Relaxed structures: Cd5MgS5Se

Films of Cd5MgS5Se with (10-10) faces were cut to different thicknesses. Each has the bulk's composition, and bare surfaces. Indices refer to the conventional cell of the ordered crystal (P31m). The in-plane lattice was held at the bulk's, and all atoms relaxed.

The (10-10) surface of Cd5MgS5Se (P31m), 6.2 Å film, relaxed in r2SCAN:
12
Lattice="7.2148 0 0 0 6.7833 0 0 0 17.2274" pbc="T T F"
S 7.032 5.913 6.388
S 2.576 2.529 6.503
Cd 1.98 0.187 6.855
Cd 0.403 3.592 6.919
S 6.06 2.478 8.614
Mg 3.67 3.138 8.614
Se 3.535 5.755 8.614
Cd 6.041 6.663 8.614
Cd 0.403 3.592 10.309
Cd 1.98 0.187 10.372
S 2.576 2.529 10.724
S 7.032 5.913 10.84

The (10-10) surface of Cd5MgS5Se (P31m), 6.2 Å film, relaxed in PBEsol:
12
Lattice="7.1585 0 0 0 6.7275 0 0 0 17.2274" pbc="T T F"
S 6.967 5.862 6.397
S 2.559 2.507 6.489
Cd 1.948 0.193 6.884
Cd 0.415 3.57 6.946
S 6.026 2.451 8.614
Mg 3.632 3.092 8.614
Se 3.511 5.715 8.614
Cd 6.005 6.606 8.614
Cd 1.948 0.193 10.343
Cd 0.415 3.57 10.281
S 2.559 2.507 10.739
S 6.967 5.862 10.83

The (10-10) surface of Cd5MgS5Se (P31m), 12.4 Å film, relaxed in r2SCAN:
24
Lattice="7.2148 0 0 0 6.7833 0 0 0 23.427" pbc="T T F"
S 7.074 5.956 6.313
S 2.531 2.588 6.493
Cd 1.978 0.248 6.91
Cd 0.387 3.666 7.015
Mg 3.649 3.214 8.546
Cd 6.039 6.751 8.463
S 6.011 2.529 8.626
Se 3.574 5.806 8.59
S 2.447 2.516 10.604
S 7.198 5.902 10.605
Cd 0.019 3.341 10.733
Cd 2.382 6.744 10.769
Cd 3.627 3.341 12.694
Cd 5.989 6.744 12.658
S 6.054 2.516 12.823
S 3.591 5.902 12.822
S 2.404 2.529 14.801
Se 7.181 5.806 14.836
Mg 0.041 3.214 14.881
Cd 2.431 6.751 14.964
Cd 3.995 3.666 16.412
Cd 5.585 0.248 16.517
S 6.138 2.588 16.934
S 3.466 5.956 17.114

The (10-10) surface of Cd5MgS5Se (P31m), 12.4 Å film, relaxed in PBEsol:
24
Lattice="7.1585 0 0 0 6.7275 0 0 0 23.427" pbc="T T F"
S 7.013 5.907 6.352
S 2.514 2.569 6.501
Cd 1.95 0.257 6.961
Cd 0.399 3.642 7.063
Cd 6.002 6.694 8.495
S 5.979 2.503 8.647
Mg 3.615 3.174 8.569
Se 3.549 5.768 8.615
S 2.417 2.49 10.627
S 7.14 5.85 10.618
Cd 0.016 3.315 10.738
Cd 2.358 6.687 10.777
Cd 3.595 3.315 12.688
Cd 5.937 6.687 12.65
S 5.996 2.49 12.8
S 3.561 5.85 12.809
S 2.4 2.503 14.78
Se 7.128 5.768 14.812
Mg 0.036 3.174 14.858
Cd 2.423 6.694 14.932
Cd 3.978 3.642 16.364
Cd 5.53 0.257 16.466
S 6.093 2.569 16.926
S 3.434 5.907 17.075

The (10-10) surface of Cd5MgS5Se (P31m), 18.6 Å film, relaxed in r2SCAN:
36
Lattice="7.2148 0 0 0 6.7833 0 0 0 29.6265" pbc="T T F"
S 7.061 5.978 6.286
S 2.524 2.614 6.482
Cd 1.968 0.271 6.866
Cd 0.378 3.691 6.993
Cd 6.037 6.774 8.444
Mg 3.64 3.234 8.541
Se 3.572 5.826 8.536
S 6.005 2.551 8.605
S 2.447 2.543 10.609
S 7.197 5.925 10.586
Cd 0.019 3.365 10.705
Cd 2.378 6.771 10.702
Cd 3.618 3.353 12.729
S 3.615 5.909 12.73
Cd 6.004 6.763 12.66
S 6.042 2.529 12.788
S 2.375 2.537 14.813
Mg 0.019 3.241 14.813
Se 0.001 5.817 14.813
Cd 2.461 6.772 14.813
S 6.042 2.529 16.838
Cd 3.618 3.353 16.897
S 3.615 5.909 16.897
Cd 6.004 6.763 16.966
Cd 0.019 3.365 18.922
Cd 2.378 6.771 18.925
S 2.447 2.543 19.018
S 7.197 5.925 19.04
S 6.005 2.551 21.022
Mg 3.64 3.234 21.086
Se 3.572 5.826 21.091
Cd 6.037 6.774 21.182
Cd 0.378 3.691 22.634
Cd 1.968 0.271 22.76
S 2.524 2.614 23.145
S 7.061 5.978 23.34

The (10-10) surface of Cd5MgS5Se (P31m), 18.6 Å film, relaxed in PBEsol:
36
Lattice="7.1585 0 0 0 6.7275 0 0 0 29.6265" pbc="T T F"
S 7.002 5.93 6.35
S 2.51 2.596 6.514
Cd 1.941 0.281 6.943
Cd 0.391 3.668 7.065
Cd 6.001 6.716 8.501
S 5.973 2.525 8.649
Mg 3.607 3.194 8.588
Se 3.548 5.788 8.586
S 7.139 5.873 10.624
S 2.418 2.517 10.655
Cd 0.017 3.339 10.734
Cd 2.356 6.713 10.737
Cd 3.588 3.328 12.745
S 3.584 5.858 12.746
Cd 5.95 6.708 12.674
S 5.984 2.505 12.789
S 2.373 2.512 14.813
Mg 0.018 3.205 14.813
Se 7.157 5.781 14.813
Cd 2.443 6.716 14.813
S 5.984 2.505 16.838
Cd 3.588 3.328 16.882
S 3.584 5.858 16.88
Cd 5.95 6.708 16.953
Cd 0.017 3.339 18.893
Cd 2.356 6.713 18.89
S 2.418 2.517 18.972
S 7.139 5.873 19.003
S 5.973 2.525 20.977
Mg 3.607 3.194 21.038
Se 3.548 5.788 21.041
Cd 6.001 6.716 21.126
Cd 0.391 3.668 22.562
Cd 1.941 0.281 22.683
S 2.51 2.596 23.112
S 7.002 5.93 23.276
